Relaxed structures: Ge2Bi2S5

In Ge2Bi2S5, a fraction x of the Bi atoms was replaced by Sb. Every composition used one cell of 9 atoms with 2 of these sites, and the atoms and the lattice relaxed.

Ge2BiSbS5 (Cm), unstable to distortion according to a learned potential, relaxed in r2SCAN (VASP):
{"group": "Cm", "cell": {"a": 12.374, "b": 5.528, "c": 8.65, "beta": 131.34}, "sites": [["Bi", "2a", 0.2977, 0, 0.2094], ["Ge", "2a", 0.0645, 0, 0.3498], ["Ge", "2a", 0.4802, 0, 0.966], ["S", "2a", 0.0094, 0, 0.0246], ["S", "2a", 0.0915, 0.5, 0.4026], ["S", "2a", 0.232, 0, 0.8299], ["S", "2a", 0.32, 0.5, 0.2145], ["S", "2a", 0.4288, 0, 0.6405], ["Sb", "2a", 0.1758, 0.5, 0.7627]]}

Ge2BiSbS5 (Cm), unstable to distortion according to a learned potential, relaxed in PBEsol (VASP):
{"group": "Cm", "cell": {"a": 12.309, "b": 5.46, "c": 8.652, "beta": 133.8}, "sites": [["Bi", "2a", 0.3021, 0, 0.2161], ["Ge", "2a", 0.0795, 0, 0.3641], ["Ge", "2a", 0.4833, 0, 0.9791], ["S", "2a", 0.0032, 0, 0.0182], ["S", "2a", 0.0957, 0.5, 0.3964], ["S", "2a", 0.2226, 0, 0.817], ["S", "2a", 0.3139, 0.5, 0.2024], ["S", "2a", 0.4184, 0, 0.63], ["Sb", "2a", 0.1812, 0.5, 0.7767]]}
